Monoclinic CaMgC4 from first principles

The starting structure is that of CaC2 (C2/m), with half of the Ca replaced by Mg in one ordered arrangement.

Method
The geometry is from PBE (VASP, 520 eV cutoff) under symmetry constraints. Single-point runs followed with the hybrid HSE06@PBE (GPAW). Values from the machine-learned potential PET-OMAD-S follow a separate relaxation.

The formation energy's elemental references include diamond-cubic C.

Structure
The crystal is monoclinic (Cm). Its primitive cell in JSON:
{"lattice_angstrom": [[3.4886, -1.8381, 0.0539], [3.4886, 1.8381, 0.0539], [-2.0019, 0.0, 6.6665]], "species": ["C", "C", "C", "C", "Mg", "Ca"], "fractional": [[0.9183, 0.9183, 0.4573], [0.0864, 0.0864, 0.5834], [0.5639, 0.5639, 0.9262], [0.4497, 0.4497, 0.0385], [0.7826, 0.7826, 0.75], [0.1991, 0.1991, 0.2446]]}

Properties
Property | Method and value
Band gap (eV) | PBE gives 2.09, HSE06@PBE gives 3.39
Formation energy (eV/atom) | PBE gives 0.166, PET-OMAD-S gives 0.302
Volume per atom (Å³) | PBE gives 14.32, PET-OMAD-S gives 13.72
Mean static permittivity | PBE gives 14.1
Bulk modulus (GPa) | PBE gives 57

In PBE the gap is indirect; the valence edge is mainly C p; the conduction edge is mainly C p and Ca d.

Stability
At 0 K, PBE finds no imaginary vibration at the zone centre, though PET-OMAD-S finds almost no stiffness against one strain. In PBE it is unstable against its elements.

Computing times, on virtual CPUs of a shared server
Method | k-points | One run
PBE (VASP) | 8×8×4 | not given
LAK (VASP) | 8×8×4 | not given
HSE06@PBE (GPAW) | 4×4×2 | 42 s on 2 CPUs
PET-OMAD-S | n/a | under 1 s on 1 CPU
One run is the wall time to compute the 6-atom cell from scratch, at fixed geometry with those k-points, plus any analysis of its bands, orbitals and charges, which differs between methods.